Relaxed structures: BaPb4Te5

In BaPb4Te5, a fraction x of the Te atoms was replaced by S. Every composition used one cell of 10 atoms with 5 of these sites, and the atoms and the lattice relaxed.

BaPb4Te4S (Immm), relaxed in PBEsol (VASP):
{"group": "Immm", "cell": {"a": 4.556, "b": 6.402, "c": 22.77}, "sites": [["Ba", "2a", 0, 0, 0], ["Pb", "4i", 0, 0, 0.2071], ["Pb", "4i", 0, 0, 0.41], ["S", "2d", 0, 0.5, 0], ["Te", "4j", 0, 0.5, 0.1922], ["Te", "4j", 0, 0.5, 0.3914]]}

BaPb4Te4S (Immm), relaxed in r2SCAN (VASP):
{"group": "Immm", "cell": {"a": 4.627, "b": 6.495, "c": 23.1}, "sites": [["Ba", "2a", 0, 0, 0], ["Pb", "4i", 0, 0, 0.2063], ["Pb", "4i", 0, 0, 0.409], ["S", "2d", 0, 0.5, 0], ["Te", "4j", 0, 0.5, 0.1927], ["Te", "4j", 0, 0.5, 0.3916]]}

BaPb4Te2S3 (Imm2), unstable to distortion according to a learned potential, relaxed in PBEsol (VASP):
{"group": "Imm2", "cell": {"a": 4.399, "b": 6.218, "c": 21.929}, "sites": [["Ba", "2a", 0, 0, 0.984], ["Pb", "2a", 0, 0, 0.2028], ["Pb", "2a", 0, 0, 0.4119], ["Pb", "2a", 0, 0, 0.6028], ["Pb", "2a", 0, 0, 0.7921], ["S", "2b", 0, 0.5, 0.0066], ["S", "2b", 0, 0.5, 0.199], ["S", "2b", 0, 0.5, 0.3893], ["Te", "2b", 0, 0.5, 0.6021], ["Te", "2b", 0, 0.5, 0.8094]]}

BaPb4Te2S3 (Imm2), unstable to distortion according to a learned potential, relaxed in r2SCAN (VASP):
{"group": "Imm2", "cell": {"a": 4.461, "b": 6.304, "c": 22.242}, "sites": [["Ba", "2a", 0, 0, 0.9846], ["Pb", "2a", 0, 0, 0.2025], ["Pb", "2a", 0, 0, 0.4107], ["Pb", "2a", 0, 0, 0.6027], ["Pb", "2a", 0, 0, 0.7924], ["S", "2b", 0, 0.5, 0.0061], ["S", "2b", 0, 0.5, 0.1993], ["S", "2b", 0, 0.5, 0.3898], ["Te", "2b", 0, 0.5, 0.603], ["Te", "2b", 0, 0.5, 0.8092]]}

BaPb4TeS4 (Imm2), unstable to distortion according to a learned potential, relaxed in PBEsol (VASP):
{"group": "Imm2", "cell": {"a": 4.302, "b": 6.131, "c": 21.55}, "sites": [["Ba", "2a", 0, 0, 0.9968], ["Pb", "2a", 0, 0, 0.1919], ["Pb", "2a", 0, 0, 0.4093], ["Pb", "2a", 0, 0, 0.6042], ["Pb", "2a", 0, 0, 0.7975], ["S", "2b", 0, 0.5, 0.0058], ["S", "2b", 0, 0.5, 0.1977], ["S", "2b", 0, 0.5, 0.394], ["S", "2b", 0, 0.5, 0.6007], ["Te", "2b", 0, 0.5, 0.8021]]}

BaPb4TeS4 (Imm2), unstable to distortion according to a learned potential, relaxed in r2SCAN (VASP):
{"group": "Imm2", "cell": {"a": 4.357, "b": 6.214, "c": 21.851}, "sites": [["Ba", "2a", 0, 0, 0.9973], ["Pb", "2a", 0, 0, 0.1918], ["Pb", "2a", 0, 0, 0.409], ["Pb", "2a", 0, 0, 0.6049], ["Pb", "2a", 0, 0, 0.7986], ["S", "2b", 0, 0.5, 0.0046], ["S", "2b", 0, 0.5, 0.1966], ["S", "2b", 0, 0.5, 0.3939], ["S", "2b", 0, 0.5, 0.6014], ["Te", "2b", 0, 0.5, 0.8018]]}
